Computed properties of Ni2NbPO7 (Cm)

Ni2NbPO7 was derived from Ni2VPO7 (Cm) by replacing V by Nb.

Method
Our DFT code relaxed the cell in HSE06, with our DFT code's soft PAW datasets, plane waves to 420 eV, Gaussian smearing of 0.02 eV, and energies, forces and stresses corrected to twice the k-points along each axis by r2SCAN's change. A copy was also relaxed with r2SCAN (our DFT code).

Computing times, on virtual CPUs of a shared AMD EPYC server
Method | k-points | One run
HSE06 (our DFT code) | 3×3×3 | 1.9 min on 1 CPU
r2SCAN (our DFT code) | 7×7×7 | 2.8 min on 2 CPUs
r2SCAN+rVV10 (our DFT code) | 7×7×7 | 74 s on 2 CPUs
PBEsol+DMFT (w2dynamics) | 8×8×8 | not given
One run is the wall time to compute the 11-atom cell from scratch, at fixed geometry with those k-points, plus any analysis of its bands, orbitals and charges, which differs between methods. Semilocal runs correct the energies, forces and stresses of HSE06 (our DFT code) for a coarse k-mesh, and a single run's time leaves them out. DMFT's k-points and times are for primitive cells, which can have fewer atoms, and one run covers its bands and all the iterations of its loop.

The formation energy's elemental references include orthorhombic P. The HSE06 k-mesh is coarse, which can put its gap about 0.05 eV off. Bulk Ni2NbPO7 was computed with parallel spins. At its relaxed geometry under PBEsol, the lower of two antiparallel starts ends about 20 meV per magnetic atom lower, so the moment, gap and stability given are not the ground state's.

Structure
The crystal is monoclinic (Cm). Its primitive cell in POSCAR format:
Ni2NbPO7
1.0
3.1807 -4.2285 -0.0129
3.1807 4.2285 -0.0129
-1.0062 0 4.8662
O P Nb Ni
7 1 1 2
Direct
0.878 0.878 0.7776
0.4663 0.4663 0.4701
0.079 0.079 0.3495
0.4198 0.1184 0.7734
0.1184 0.4198 0.7734
0.5558 0.9173 0.1992
0.9173 0.5558 0.1992
0.2693 0.2693 0.6033
0.7517 0.7517 0.4044
0.8085 0.1863 0.9916
0.1863 0.8085 0.9916

Properties
Property | HSE06 | r2SCAN
Band gap (eV) | 4.49 | 2.13
Formation energy (eV/atom) | −2.164 | −2.086
Spin moment per atom (μB) | 0.36 | 0.36
Volume per atom (Å³) | 11.89 | 11.77

PBEsol in our DFT code disagrees on the band gap, giving 0.46 eV. The Bethe-Salpeter method HSE06+BSE in the program VASP has no result, as its attraction between an electron and a hole came out nearly as large as the gap, or larger. Dynamical mean-field theory (PBEsol+DMFT in w2dynamics; U = 8.9 eV and J = 0.93 eV on Ni d; a static U of 8 eV on O p and 2 eV on P p) describes the paramagnet at 600 K. Such results depend on U and J, and a gap is typically 0.6 eV off. The paramagnet is an insulator, whose states are 70% Ni d just below the gap and 4% just above. It has a gap of about 3.8 eV and unscreened d moments of up to 1.9 μB.

Stability
At 0 K, HSE06 finds no imaginary vibration at the zone centre.